Relaxed structures: MnFePt2

In MnFePt2, every Mn atom was replaced by Cr or Co. Each began in the structure of MnFePt2, and the atoms and the lattice relaxed within its symmetry.

MnFePt2 (I-4m2), spin-polarized, relaxed in r2SCAN (our DFT code):
{"group": "I-4m2", "cell": {"a": 3.75, "c": 8.17}, "sites": [["Fe", "2a", 0, 0, 0], ["Mn", "2d", 0, 0.5, 0.75], ["Pt", "2b", 0, 0, 0.5], ["Pt", "2c", 0, 0.5, 0.25]]}

MnFePt2 (I-4m2), spin-polarized, relaxed in AM05 (VASP):
{"group": "I-4m2", "cell": {"a": 3.721, "c": 7.817}, "sites": [["Fe", "2a", 0, 0, 0], ["Mn", "2d", 0, 0.5, 0.75], ["Pt", "2b", 0, 0, 0.5], ["Pt", "2c", 0, 0.5, 0.25]]}

MnFePt2 (I-4m2), spin-polarized, relaxed in TM (VASP):
{"group": "I-4m2", "cell": {"a": 3.732, "c": 7.939}, "sites": [["Fe", "2a", 0, 0, 0], ["Mn", "2d", 0, 0.5, 0.75], ["Pt", "2b", 0, 0, 0.5], ["Pt", "2c", 0, 0.5, 0.25]]}

MnFePt2 (I-4m2), spin-polarized, relaxed in HSE06 (our DFT code):
{"group": "I-4m2", "cell": {"a": 3.757, "c": 8.411}, "sites": [["Fe", "2a", 0, 0, 0], ["Mn", "2d", 0, 0.5, 0.75], ["Pt", "2b", 0, 0, 0.5], ["Pt", "2c", 0, 0.5, 0.25]]}

CrFePt2 (I-4m2), spin-polarized, relaxed in PBEsol (our DFT code):
{"group": "I-4m2", "cell": {"a": 3.752, "c": 7.666}, "sites": [["Cr", "2d", 0, 0.5, 0.75], ["Fe", "2a", 0, 0, 0], ["Pt", "2b", 0, 0, 0.5], ["Pt", "2c", 0, 0.5, 0.25]]}

CrFePt2 (I-4m2), spin-polarized, relaxed in TM (VASP):
{"group": "I-4m2", "cell": {"a": 3.765, "c": 7.711}, "sites": [["Cr", "2d", 0, 0.5, 0.75], ["Fe", "2a", 0, 0, 0], ["Pt", "2b", 0, 0, 0.5], ["Pt", "2c", 0, 0.5, 0.25]]}

CrFePt2 (I-4m2), spin-polarized, relaxed in HSE06 (our DFT code):
{"group": "I-4m2", "cell": {"a": 3.816, "c": 8.011}, "sites": [["Cr", "2d", 0, 0.5, 0.75], ["Fe", "2a", 0, 0, 0], ["Pt", "2b", 0, 0, 0.5], ["Pt", "2c", 0, 0.5, 0.25]]}

CoFePt2 (I-4m2), spin-polarized, not the ground state, relaxed in r2SCAN (our DFT code):
{"group": "I-4m2", "cell": {"a": 3.71, "c": 7.983}, "sites": [["Co", "2d", 0, 0.5, 0.75], ["Fe", "2a", 0, 0, 0], ["Pt", "2b", 0, 0, 0.5], ["Pt", "2c", 0, 0.5, 0.25]]}

CoFePt2 (I-4m2), spin-polarized, not the ground state, relaxed in PBEsol (our DFT code):
{"group": "I-4m2", "cell": {"a": 3.707, "c": 7.618}, "sites": [["Co", "2d", 0, 0.5, 0.75], ["Fe", "2a", 0, 0, 0], ["Pt", "2b", 0, 0, 0.5], ["Pt", "2c", 0, 0.5, 0.25]]}

CoFePt2 (I-4m2), spin-polarized, not the ground state, relaxed in AM05 (VASP):
{"group": "I-4m2", "cell": {"a": 3.7, "c": 7.58}, "sites": [["Co", "2d", 0, 0.5, 0.75], ["Fe", "2a", 0, 0, 0], ["Pt", "2b", 0, 0, 0.5], ["Pt", "2c", 0, 0.5, 0.25]]}

CoFePt2 (I-4m2), spin-polarized, not the ground state, relaxed in TM (VASP):
{"group": "I-4m2", "cell": {"a": 3.696, "c": 7.797}, "sites": [["Co", "2d", 0, 0.5, 0.75], ["Fe", "2a", 0, 0, 0], ["Pt", "2b", 0, 0, 0.5], ["Pt", "2c", 0, 0.5, 0.25]]}

CoFePt2 (I-4m2), spin-polarized, not the ground state, relaxed in HSE06 (our DFT code):
{"group": "I-4m2", "cell": {"a": 3.725, "c": 8.24}, "sites": [["Co", "2d", 0, 0.5, 0.75], ["Fe", "2a", 0, 0, 0], ["Pt", "2b", 0, 0, 0.5], ["Pt", "2c", 0, 0.5, 0.25]]}
